Relaxed structures: Co3Ni2Cu5

The amount of Pd in Co3Ni2Cu5 was varied, by putting it in place of one Cu atom (site 2 of 5) in cells of 40 and 10 atoms. In each cell the atoms and the lattice relaxed.

Co3Ni2Cu5 (P3m1), spin-polarized, relaxed in PBEsol (our DFT code):
{"group": "P3m1", "cell": {"a": 2.479, "c": 20.388}, "sites": [["Co", "1b", "1/3", "2/3", 0.8459], ["Co", "1c", "2/3", "1/3", 0.3505], ["Co", "1c", "2/3", "1/3", 0.7525], ["Cu", "1b", "1/3", "2/3", 0.0508], ["Cu", "1b", "1/3", "2/3", 0.6502], ["Cu", "1c", "2/3", "1/3", 0.1531], ["Cu", "1c", "2/3", "1/3", 0.5479], ["Cu", "1c", "2/3", "1/3", 0.9482], ["Ni", "1b", "1/3", "2/3", 0.2542], ["Ni", "1b", "1/3", "2/3", 0.4467]]}

Co3Ni2Cu5 (P3m1), spin-polarized, relaxed in LDA (VASP):
{"group": "P3m1", "cell": {"a": 2.452, "c": 20.138}, "sites": [["Co", "1b", "1/3", "2/3", 0.8458], ["Co", "1c", "2/3", "1/3", 0.3505], ["Co", "1c", "2/3", "1/3", 0.7525], ["Cu", "1b", "1/3", "2/3", 0.0507], ["Cu", "1b", "1/3", "2/3", 0.6504], ["Cu", "1c", "2/3", "1/3", 0.1532], ["Cu", "1c", "2/3", "1/3", 0.5478], ["Cu", "1c", "2/3", "1/3", 0.948], ["Ni", "1b", "1/3", "2/3", 0.2543], ["Ni", "1b", "1/3", "2/3", 0.4467]]}

Co3Ni2Cu5 (P3m1), spin-polarized, relaxed in MS0 (VASP):
{"group": "P3m1", "cell": {"a": 2.476, "c": 20.71}, "sites": [["Co", "1b", "1/3", "2/3", 0.8489], ["Co", "1c", "2/3", "1/3", 0.3501], ["Co", "1c", "2/3", "1/3", 0.7497], ["Cu", "1b", "1/3", "2/3", 0.0522], ["Cu", "1b", "1/3", "2/3", 0.6479], ["Cu", "1c", "2/3", "1/3", 0.1526], ["Cu", "1c", "2/3", "1/3", 0.5475], ["Cu", "1c", "2/3", "1/3", 0.9506], ["Ni", "1b", "1/3", "2/3", 0.252], ["Ni", "1b", "1/3", "2/3", 0.4484]]}

Pd substituting for Cu (site 2 of 5) in Co3Ni2Cu5 (P3m1), 5% Pd, spin-polarized, relaxed in PBEsol (our DFT code):
{"group": "P3m1", "cell": {"a": 4.973, "c": 20.46}, "sites": [["Co", "1a", 0, 0, 0.3519], ["Co", "1a", 0, 0, 0.7519], ["Co", "1b", "1/3", "2/3", 0.8451], ["Co", "3d", 0.0007, 0.5004, 0.3518], ["Co", "3d", 0.333, 0.1665, 0.845], ["Co", "3d", 0.5001, 0.0001, 0.752], ["Cu", "1a", 0, 0, 0.5482], ["Cu", "1a", 0, 0, 0.9466], ["Cu", "1b", "1/3", "2/3", 0.0506], ["Cu", "1b", "1/3", "2/3", 0.6503], ["Cu", "3d", 0.0006, 0.5003, 0.9468], ["Cu", "3d", 0.3333, 0.1667, 0.6502], ["Cu", "3d", 0.3356, 0.1678, 0.0482], ["Cu", "3d", 0.5, 0, 0.5482], ["Cu", "3d", 0.5004, 0.0007, 0.1534], ["Ni", "1b", "1/3", "2/3", 0.2555], ["Ni", "1b", "1/3", "2/3", 0.4477], ["Ni", "3d", 0.3333, 0.1667, 0.4476], ["Ni", "3d", 0.3348, 0.1674, 0.2567], ["Pd", "1a", 0, 0, 0.1525]]}

Pd substituting for Cu (site 2 of 5) in Co3Ni2Cu5 (P3m1), 5% Pd, spin-polarized, relaxed in r2SCAN (our DFT code):
{"group": "P3m1", "cell": {"a": 4.994, "c": 20.626}, "sites": [["Co", "1a", 0, 0, 0.3519], ["Co", "1a", 0, 0, 0.7519], ["Co", "1b", "1/3", "2/3", 0.8453], ["Co", "3d", 0.0005, 0.5002, 0.3518], ["Co", "3d", 0.3332, 0.1666, 0.8453], ["Co", "3d", 0.5, 0, 0.7519], ["Cu", "1a", 0, 0, 0.5483], ["Cu", "1a", 0, 0, 0.9474], ["Cu", "1b", "1/3", "2/3", 0.0507], ["Cu", "1b", "1/3", "2/3", 0.6497], ["Cu", "3d", 0.0007, 0.5003, 0.9475], ["Cu", "3d", 0.3334, 0.1667, 0.6497], ["Cu", "3d", 0.3359, 0.1679, 0.0482], ["Cu", "3d", 0.5, 0.0001, 0.5482], ["Cu", "3d", 0.5004, 0.0008, 0.1531], ["Ni", "1b", "1/3", "2/3", 0.255], ["Ni", "1b", "1/3", "2/3", 0.448], ["Ni", "3d", 0.3333, 0.1666, 0.4478], ["Ni", "3d", 0.3344, 0.1672, 0.2564], ["Pd", "1a", 0, 0, 0.1522]]}

Pd substituting for Cu (site 2 of 5) in Co3Ni2Cu5 (P3m1), 20% Pd, spin-polarized, relaxed in PBEsol (our DFT code):
10
Lattice="2.5244 0 0 -1.2622 2.1862 0 0 0 20.4531" pbc="T T T"
Cu 0 1.457 0.901
Pd 1.262 0.729 3.126
Ni 0 1.457 5.337
Co 1.262 0.729 7.259
Ni 0 1.457 9.2
Cu 1.262 0.729 11.237
Cu 0 1.457 13.299
Co 1.262 0.729 15.36
Co 0 1.457 17.243
Cu 1.262 0.729 19.303

Pd substituting for Cu (site 2 of 5) in Co3Ni2Cu5 (P3m1), 20% Pd, spin-polarized, relaxed in LDA (VASP):
10
Lattice="2.4984 0 0 -1.2492 2.1637 0 0 0 20.2113" pbc="T T T"
Cu 0 1.442 0.884
Pd 1.249 0.721 3.091
Ni 0 1.442 5.284
Co 1.249 0.721 7.18
Ni 0 1.442 9.094
Cu 1.249 0.721 11.106
Cu 0 1.442 13.145
Co 1.249 0.721 15.176
Co 0 1.442 17.032
Cu 1.249 0.721 19.064

Pd substituting for Cu (site 2 of 5) in Co3Ni2Cu5 (P3m1), 20% Pd, spin-polarized, relaxed in r2SCAN (our DFT code):
10
Lattice="2.5363 0 0 -1.2681 2.1965 0 0 0 20.65" pbc="T T T"
Cu 0 1.464 0.907
Pd 1.268 0.732 3.148
Ni 0 1.464 5.384
Co 1.268 0.732 7.334
Ni 0 1.464 9.296
Cu 1.268 0.732 11.347
Cu 0 1.464 13.418
Co 1.268 0.732 15.506
Co 0 1.464 17.412
Cu 1.268 0.732 19.498

Pd substituting for Cu (site 2 of 5) in Co3Ni2Cu5 (P3m1), 20% Pd, spin-polarized, relaxed in HISS (our DFT code):
10
Lattice="2.613 0 0 -1.3065 2.2629 0 0 0 21.4072" pbc="T T T"
Cu 0 1.509 1.019
Pd 1.306 0.754 3.215
Ni 0 1.509 5.441
Co 1.306 0.754 7.49
Ni 0 1.509 9.695
Cu 1.306 0.754 11.77
Cu 0 1.509 13.877
Co 1.306 0.754 16.069
Co 0 1.509 18.139
Cu 1.306 0.754 20.321
